Crystal record: Sc6Sn2N (Fm-3m)

This crystal was derived from Sc6Sn2O (Fm-3m) by replacing O by N.

Our DFT code relaxed the cell in r2SCAN, with our DFT code's soft PAW datasets, plane waves to 500 eV, Gaussian smearing of 0.1 eV. A copy was also relaxed with the hybrid HSE06 (our DFT code) and PBEsol (our DFT code).

Computing times, on virtual CPUs of a shared AMD EPYC server
Method | k-points | One run
r2SCAN (our DFT code) | 6×6×6 | 22 s on 1 CPU
PBEsol (our DFT code) | 6×6×6 | 13 s on 1 CPU
mBEEF (VASP) | 6×6×6 | not given
LAK (VASP) | 6×6×6 | not given
HSE06 (our DFT code) | 6×6×6 | 38 s on 6 CPUs
HSE12 (our DFT code) | 6×6×6 | 37 s on 6 CPUs
One run is the wall time to compute the 9-atom cell from scratch, at fixed geometry with those k-points, plus any analysis of its bands, orbitals and charges, which differs between methods.

The resistivity is only the part that phonons cause in a perfect, ordered crystal, by the Boltzmann equation with harmonic phonons and no thermal expansion. In tests, half of 74 compounds measured 1.1 to 2 times r2SCAN's value, or 1.2 to 2.1 times PBEsol's, in part from their defects. A quarter measured more, carbides often several times as much, and a few about a third less than was computed. With a mean free path under about 3 nm a real metal's resistivity begins to saturate. That is left out, and may be why PBEsol puts titanium's and vanadium's about 25% high. Vanadium's is 60% high in r2SCAN, which makes its coupling too strong. HSE06 tends to make a metal's bands too wide and its moments too large, so a GGA is often nearer to measurement.

The crystal is cubic (Fm-3m). Its primitive cell in extended XYZ format, in Å:
9
Lattice="0 4.4865 4.4865 4.4865 0 4.4865 4.4865 4.4865 0" pbc="T T T"
N 0 0 0
Sc 2.195 4.487 4.487
Sc 6.778 4.487 4.487
Sc 4.487 2.195 4.487
Sc 4.487 6.778 4.487
Sc 4.487 4.487 2.195
Sc 4.487 4.487 6.778
Sn 2.243 2.243 2.243
Sn 6.73 6.73 6.73

Method | Formation energy (eV/atom) | Volume per atom (Å³) | Resistivity from phonons at 300 K (mean over directions), in μΩ cm | Bulk modulus (GPa)
r2SCAN | −0.924 | 20.07 | 68.0 | n/a
HSE06 | −0.875 | 20.03 | n/a | 87
PBEsol | −0.923 | 19.46 | 64.7 | 87

It has no band gap in r2SCAN, and the states at the Fermi level are mainly Sc d. It has none in HSE06 or HSE12 either.

At 0 K, r2SCAN finds no imaginary vibration in a supercell of 72 atoms.